Relaxed structures: ThNF

Films of ThNF with (10-10) faces were cut to different thicknesses. Each has the bulk's composition, and bare surfaces. The in-plane lattice was held at the bulk's, and all atoms relaxed.

ThNF (R-3m), relaxed in r2SCAN:
{"group": "R-3m", "cell": {"a": 4.008, "c": 20.324}, "sites": [["F", "6c", 0, 0, 0.3681], ["N", "6c", 0, 0, 0.1223], ["Th", "6c", 0, 0, 0.2387]]}

ThNF (R-3m), relaxed in r2SCAN+SOC:
{"group": "R-3m", "cell": {"a": 4.005, "c": 20.323}, "sites": [["F", "6c", 0, 0, 0.3679], ["N", "6c", 0, 0, 0.1221], ["Th", "6c", 0, 0, 0.2387]]}

The (10-10) surface of ThNF (R-3m), 3.4 Å film, relaxed in r2SCAN:
18
Lattice="4.0075 0 0 0 20.3245 0 0 0 15.2941" pbc="T T F"
N 2.004 3.003 6.378
F 2.004 13.216 6.361
F 0 6.226 6.577
N 0 16.444 6.704
N 2.004 9.697 6.81
F 2.004 19.769 7.033
Th 2.004 4.956 7.203
Th 2.004 15.519 7.234
Th 0 8.748 7.408
Th 0 18.351 7.887
Th 2.004 1.819 8.091
Th 2.004 11.581 8.06
F 2.004 7.331 8.261
N 2.004 17.402 8.485
N 0 10.655 8.59
F 0 0.549 8.717
N 2.004 3.772 8.917
F 2.004 13.883 8.933

The (10-10) surface of ThNF (R-3m), 3.4 Å film, relaxed in PBEsol:
18
Lattice="3.9736 0 0 0 20.1862 0 0 0 15.2941" pbc="T T F"
N 1.987 2.983 6.382
F 1.987 13.133 6.36
F 0 6.178 6.565
N 0 16.339 6.716
N 1.987 9.633 6.808
F 1.987 19.628 7.042
Th 1.987 4.928 7.2
Th 1.987 15.408 7.25
Th 0 8.68 7.408
Th 0 18.235 7.886
Th 1.987 11.507 8.044
Th 1.987 1.801 8.094
F 1.987 7.287 8.252
N 1.987 17.282 8.486
N 0 10.576 8.578
F 0 0.551 8.729
N 1.987 3.746 8.912
F 1.987 13.782 8.934

The (10-10) surface of ThNF (R-3m), 3.4 Å film, relaxed in r2SCAN+SOC:
18
Lattice="4.0072 0 0 0 20.3181 0 0 0 15.2941" pbc="T T F"
N 2.004 3.012 6.37
F 2.004 13.214 6.364
F 0 6.226 6.597
N 0 16.434 6.705
N 2.004 9.694 6.807
F 2.004 19.759 7.033
Th 2.004 4.957 7.217
Th 2.004 15.513 7.235
Th 0 8.75 7.405
Th 0 18.341 7.89
Th 2.004 1.816 8.077
Th 2.004 11.578 8.06
F 2.004 7.331 8.261
N 2.004 17.397 8.487
N 0 10.657 8.59
F 0 0.547 8.697
N 2.004 3.761 8.924
F 2.004 13.877 8.931

The (10-10) surface of ThNF (R-3m), 3.4 Å film, relaxed in HSE06:
18
Lattice="3.9967 0 0 0 20.3043 0 0 0 15.2941" pbc="T T F"
N 1.998 3.023 6.372
F 1.998 13.213 6.365
F 0 6.208 6.607
N 0 16.425 6.722
N 1.998 9.695 6.794
F 1.998 19.724 7.028
Th 1.998 4.949 7.236
Th 1.998 15.509 7.258
Th 0 8.756 7.399
Th 0 18.317 7.895
Th 1.998 11.563 8.036
Th 1.998 1.819 8.059
F 1.998 7.349 8.266
N 1.998 17.378 8.501
N 0 10.648 8.572
F 0 0.56 8.687
N 1.998 3.745 8.923
F 1.998 13.859 8.93

The (10-10) surface of ThNF (R-3m), 4.6 Å film, relaxed in r2SCAN:
24
Lattice="4.0075 0 0 0 20.3245 0 0 0 16.4412" pbc="T T F"
F 2.004 13.717 6.31
N 2.004 3.708 6.462
Th 2.004 11.37 6.498
Th 2.004 1.724 6.678
F 2.004 19.556 6.942
N 2.004 9.288 6.964
F 0 6.271 7.439
N 0 16.36 7.396
F 0 0.864 7.512
N 0 11.338 7.546
Th 0 8.646 8.09
Th 2.004 15.487 8.078
Th 2.004 4.904 8.352
Th 0 18.387 8.363
N 2.004 2.212 8.895
F 2.004 12.686 8.93
F 2.004 7.279 9.002
N 2.004 17.514 9.046
N 0 4.262 9.477
F 0 14.318 9.499
Th 0 11.826 9.763
Th 0 2.179 9.943
N 0 9.842 9.979
F 0 20.158 10.131

The (10-10) surface of ThNF (R-3m), 4.6 Å film, relaxed in PBEsol:
24
Lattice="3.9736 0 0 0 20.1862 0 0 0 16.4412" pbc="T T F"
F 1.987 13.617 6.335
N 1.987 3.699 6.455
Th 1.987 11.291 6.522
Th 1.987 1.721 6.675
N 1.987 9.215 6.971
F 1.987 19.433 6.956
F 0 6.223 7.44
N 0 16.245 7.405
F 0 0.874 7.523
N 0 11.223 7.572
Th 0 8.582 8.093
Th 1.987 15.373 8.09
Th 1.987 4.875 8.348
Th 0 18.27 8.351
N 1.987 2.235 8.869
F 1.987 12.584 8.918
F 1.987 7.234 9.001
N 1.987 17.399 9.036
N 0 4.243 9.47
F 0 14.21 9.485
Th 0 11.737 9.766
Th 0 2.167 9.919
N 0 9.758 9.986
F 0 20.026 10.106

The (10-10) surface of ThNF (R-3m), 4.6 Å film, relaxed in r2SCAN+SOC:
24
Lattice="4.0072 0 0 0 20.3181 0 0 0 16.4412" pbc="T T F"
F 2.004 13.712 6.309
N 2.004 3.707 6.48
Th 2.004 11.37 6.484
Th 2.004 1.718 6.694
F 2.004 19.553 6.948
N 2.004 9.288 6.957
F 0 6.27 7.448
N 0 16.354 7.393
F 0 0.852 7.509
N 0 11.359 7.528
Th 0 8.644 8.078
Th 2.004 15.484 8.07
Th 2.004 4.902 8.363
Th 0 18.38 8.371
N 2.004 2.186 8.913
F 2.004 12.693 8.933
F 2.004 7.275 8.994
N 2.004 17.51 9.049
N 0 4.258 9.484
F 0 14.311 9.494
Th 0 11.828 9.747
Th 0 2.175 9.957
N 0 9.839 9.962
F 0 20.152 10.132

The (10-10) surface of ThNF (R-3m), 4.6 Å film, relaxed in HSE06:
24
Lattice="3.9967 0 0 0 20.3043 0 0 0 16.4412" pbc="T T F"
F 1.998 13.681 6.328
N 1.998 3.72 6.462
Th 1.998 11.334 6.506
Th 1.998 1.747 6.68
F 1.998 19.543 6.947
N 1.998 9.265 6.956
F 0 6.273 7.444
N 0 16.351 7.394
F 0 0.892 7.479
N 0 11.299 7.548
Th 0 8.64 8.085
Th 1.998 15.483 8.076
Th 1.998 4.896 8.356
Th 0 18.358 8.365
N 1.998 2.238 8.893
F 1.998 7.263 8.997
F 1.998 12.645 8.962
N 1.998 17.49 9.047
N 0 4.272 9.485
F 0 14.298 9.494
Th 0 11.789 9.761
Th 0 2.202 9.935
N 0 9.817 9.979
F 0 20.159 10.114

The (10-10) surface of ThNF (R-3m), 5.7 Å film, relaxed in r2SCAN:
30
Lattice="4.0075 0 0 0 20.3245 0 0 0 17.5883" pbc="T T F"
F 2.004 17.759 5.348
F 0 0.539 6.342
F 2.004 13.939 6.499
N 2.004 9.424 6.577
Th 2.004 11.658 6.749
Th 0 18.196 6.671
N 2.004 3.397 7.278
Th 2.004 1.357 7.451
Th 0 8.674 7.506
F 0 6.186 7.743
N 0 11.172 7.72
N 0 16.387 7.801
N 2.004 19.119 7.811
F 2.004 7.565 8.689
Th 2.004 15.481 8.745
Th 2.004 4.844 8.843
F 2.004 12.76 8.899
N 2.004 1.206 9.777
N 0 3.938 9.787
F 0 14.139 9.845
N 0 9.152 9.868
Th 0 11.65 10.082
Th 2.004 18.968 10.137
N 2.004 16.927 10.31
Th 2.004 8.667 10.839
Th 0 2.129 10.917
N 2.004 10.901 11.011
F 2.004 6.386 11.089
F 0 19.785 11.246
F 2.004 2.565 12.241

The (10-10) surface of ThNF (R-3m), 5.7 Å film, relaxed in PBEsol:
30
Lattice="3.9736 0 0 0 20.1862 0 0 0 17.5883" pbc="T T F"
F 1.987 17.625 5.395
F 0 0.527 6.346
F 1.987 13.849 6.521
N 1.987 9.367 6.588
Th 0 18.092 6.694
Th 1.987 11.585 6.759
N 1.987 3.375 7.268
Th 1.987 1.342 7.462
Th 0 8.622 7.52
N 0 11.084 7.728
F 0 6.139 7.751
N 0 16.294 7.846
N 1.987 19.011 7.806
F 1.987 7.528 8.69
Th 1.987 4.811 8.831
Th 1.987 15.375 8.757
F 1.987 12.658 8.899
N 0 3.892 9.743
N 1.987 1.175 9.782
F 0 14.048 9.837
N 0 9.102 9.86
Th 0 11.564 10.068
Th 1.987 18.844 10.127
N 1.987 16.811 10.32
Th 1.987 8.601 10.83
Th 0 2.094 10.894
N 1.987 10.819 11
F 1.987 6.337 11.067
F 0 19.659 11.242
F 1.987 2.561 12.194

The (10-10) surface of ThNF (R-3m), 5.7 Å film, relaxed in r2SCAN+SOC:
30
Lattice="4.0072 0 0 0 20.3181 0 0 0 17.5883" pbc="T T F"
F 2.004 17.77 5.344
F 0 0.549 6.348
F 2.004 13.912 6.471
N 2.004 9.409 6.585
Th 2.004 11.646 6.747
Th 0 18.194 6.668
N 2.004 3.4 7.288
Th 2.004 1.356 7.457
Th 0 8.667 7.512
N 0 11.17 7.72
F 0 6.181 7.756
N 0 16.373 7.783
N 2.004 19.119 7.804
F 2.004 7.55 8.703
Th 2.004 15.475 8.731
Th 2.004 4.843 8.857
F 2.004 12.768 8.885
N 2.004 1.199 9.784
N 0 3.945 9.805
F 0 14.137 9.832
N 0 9.149 9.868
Th 0 11.651 10.077
Th 2.004 18.962 10.131
N 2.004 16.919 10.3
Th 2.004 8.673 10.841
Th 0 2.124 10.92
N 2.004 10.909 11.003
F 2.004 6.406 11.117
F 0 19.769 11.24
F 2.004 2.548 12.244

The (10-10) surface of ThNF (R-3m), 5.7 Å film, relaxed in HSE06:
30
Lattice="3.9967 0 0 0 20.3043 0 0 0 17.5883" pbc="T T F"
F 1.998 17.793 5.33
F 0 0.574 6.366
F 1.998 13.855 6.383
N 1.998 9.384 6.591
Th 1.998 11.614 6.743
Th 0 18.173 6.673
N 1.998 3.4 7.298
Th 1.998 1.364 7.463
Th 0 8.664 7.526
N 0 11.142 7.716
F 0 6.167 7.762
N 0 16.361 7.771
N 1.998 19.09 7.816
F 1.998 7.538 8.731
Th 1.998 15.474 8.731
Th 1.998 4.83 8.858
F 1.998 12.767 8.858
N 1.998 1.214 9.772
N 0 3.944 9.818
F 0 14.138 9.826
N 0 9.162 9.873
Th 0 11.64 10.062
Th 1.998 18.941 10.125
N 1.998 16.904 10.291
Th 1.998 8.69 10.845
Th 0 2.131 10.915
N 1.998 10.921 10.997
F 1.998 6.45 11.205
F 0 19.731 11.222
F 1.998 2.512 12.258

The (10-10) surface of ThNF (R-3m), 6.9 Å film, relaxed in r2SCAN:
36
Lattice="4.0075 0 0 0 20.3245 0 0 0 18.7353" pbc="T T F"
F 2.004 19.464 6.199
N 2.004 3.875 6.533
F 2.004 13.862 6.514
Th 2.004 1.865 6.718
N 2.004 9.324 6.902
Th 2.004 11.556 6.983
F 0 0.737 7.157
N 0 16.235 7.483
Th 0 18.41 7.533
F 0 6.188 7.595
Th 0 8.641 7.826
N 0 11.136 7.922
Th 2.004 15.487 8.372
Th 2.004 4.831 8.491
N 2.004 17.935 8.623
N 2.004 2.35 8.86
F 2.004 7.341 9.103
F 2.004 12.771 9.075
F 0 19.758 9.632
F 0 14.328 9.66
N 0 4.425 9.875
N 0 9.164 10.112
Th 0 1.944 10.244
Th 0 11.612 10.364
N 2.004 15.963 10.814
Th 2.004 18.459 10.909
F 2.004 0.587 11.141
Th 2.004 8.689 11.202
N 2.004 10.865 11.252
F 2.004 6.038 11.579
Th 0 15.544 11.752
N 0 17.775 11.834
Th 0 4.91 12.017
N 0 2.9 12.202
F 0 13.237 12.221
F 0 7.636 12.536

The (10-10) surface of ThNF (R-3m), 6.9 Å film, relaxed in PBEsol:
36
Lattice="3.9736 0 0 0 20.1862 0 0 0 18.7353" pbc="T T F"
F 1.987 19.347 6.216
F 1.987 13.758 6.539
N 1.987 3.867 6.552
Th 1.987 1.862 6.723
N 1.987 9.259 6.931
Th 1.987 11.475 7.015
F 0 0.75 7.181
N 0 16.131 7.474
Th 0 18.296 7.526
F 0 6.14 7.627
Th 0 8.578 7.859
N 0 11.037 7.957
Th 1.987 15.392 8.368
Th 1.987 4.798 8.514
N 1.987 17.81 8.604
N 1.987 2.352 8.858
F 1.987 7.303 9.123
F 1.987 12.666 9.093
F 0 14.249 9.642
F 0 19.612 9.613
N 0 4.377 9.877
N 0 9.105 10.131
Th 0 1.931 10.221
Th 0 11.523 10.367
N 1.987 15.878 10.778
Th 1.987 18.337 10.876
F 1.987 0.589 11.109
Th 1.987 8.619 11.21
N 1.987 10.784 11.262
F 1.987 5.978 11.554
Th 0 15.44 11.72
N 0 17.656 11.804
Th 0 4.866 12.012
N 0 2.861 12.184
F 0 13.157 12.197
F 0 7.567 12.519

The (10-10) surface of ThNF (R-3m), 6.9 Å film, relaxed in r2SCAN+SOC:
36
Lattice="4.0072 0 0 0 20.3181 0 0 0 18.7353" pbc="T T F"
F 2.004 19.466 6.208
N 2.004 3.871 6.531
F 2.004 13.85 6.515
Th 2.004 1.857 6.723
N 2.004 9.321 6.904
Th 2.004 11.554 6.987
F 0 0.731 7.139
N 0 16.225 7.488
Th 0 18.403 7.54
F 0 6.194 7.591
Th 0 8.639 7.823
N 0 11.139 7.926
Th 2.004 15.481 8.372
Th 2.004 4.827 8.486
N 2.004 17.934 8.626
N 2.004 2.341 8.867
F 2.004 7.331 9.107
F 2.004 12.774 9.072
F 0 19.76 9.628
F 0 14.317 9.663
N 0 4.432 9.869
N 0 9.157 10.11
Th 0 1.945 10.249
Th 0 11.609 10.363
N 2.004 15.952 10.809
Th 2.004 18.452 10.912
F 2.004 0.579 11.145
Th 2.004 8.688 11.195
N 2.004 10.866 11.248
F 2.004 6.042 11.596
Th 0 15.537 11.748
N 0 17.769 11.831
Th 0 4.916 12.012
N 0 2.902 12.204
F 0 13.241 12.22
F 0 7.625 12.527
